Relaxed structures: ScBiSb2Te6

One point defect at a time was put into a sheet of ScBiSb2Te6: Te vacancy (site 2 of 6); Te vacancy (site 3 of 6); Te vacancy (site 4 of 6). The perfect cell has 20 atoms. Its lattice was held, and the atoms relaxed.

A neutral Te vacancy (site 2 of 6) in a sheet of ScBiSb2Te6, 20-atom cell, relaxed in PBEsol (VASP):
19
Lattice="0 -8.4335 0 7.3658 4.2168 0 0 0 20.3135" pbc="T T F"
Te 2.412 -4.217 6.583
Te 6.214 -2.119 6.559
Te 6.214 2.119 6.559
Sb 1.286 -6.555 8.109
Sb 1.286 -1.879 8.109
Sb 4.883 -4.217 8.185
Sb 5.053 0 8.344
Te 7.325 0 10.124
Te 7.255 -4.217 10.225
Te 3.748 -2.122 10.197
Te 3.748 2.122 10.197
Sc 6.063 -2.088 11.99
Sc 6.063 2.088 11.99
Bi 2.485 -4.217 12.337
Bi 2.42 0 12.277
Te 5.109 -4.217 13.687
Te 5.049 0 13.664
Te 0.965 -6.331 13.812
Te 0.965 -2.102 13.812

A neutral Te vacancy (site 3 of 6) in a sheet of ScBiSb2Te6, 20-atom cell, relaxed in PBEsol (VASP):
19
Lattice="0 -8.4335 0 7.3658 4.2168 0 0 0 20.3135" pbc="T T F"
Te 2.494 -4.217 6.481
Te 6.139 -2.053 6.558
Te 6.139 2.053 6.558
Te 2.502 0 6.664
Sb 1.219 -6.309 8.109
Sb 1.219 -2.124 8.109
Sb 4.936 -4.217 8.226
Sb 5.556 0 8.572
Te 3.836 -2.046 10.153
Te 3.836 2.046 10.153
Te 7.24 -4.217 10.261
Bi 2.433 -4.217 12.069
Sc 5.965 -2.275 12.074
Sc 5.965 2.275 12.074
Bi 2.441 0 12.223
Te 5.108 0 13.569
Te 0.951 -6.297 13.696
Te 0.951 -2.137 13.696
Te 4.798 -4.217 13.774

A neutral Te vacancy (site 4 of 6) in a sheet of ScBiSb2Te6, 20-atom cell, relaxed in PBEsol (VASP):
19
Lattice="0 -8.4335 0 7.3658 4.2168 0 0 0 20.3135" pbc="T T F"
Te 2.403 -4.254 6.536
Te 2.403 0.037 6.536
Te 6.088 2.108 6.521
Te 6.131 -2.108 6.775
Sb 1.177 -2.108 8.155
Sb 1.288 -6.325 8.253
Sb 4.795 -4.39 8.339
Sb 4.795 0.174 8.339
Te 7.216 -4.262 10.221
Te 3.752 -2.108 10.154
Te 7.216 0.045 10.221
Sc 6.084 -2.108 11.969
Bi 2.544 -4.337 12.112
Bi 2.544 0.12 12.112
Sc 6.334 2.108 12.121
Te 5.09 -4.25 13.625
Te 5.09 0.034 13.625
Te 1.032 -6.325 13.75
Te 1.28 -2.108 13.706
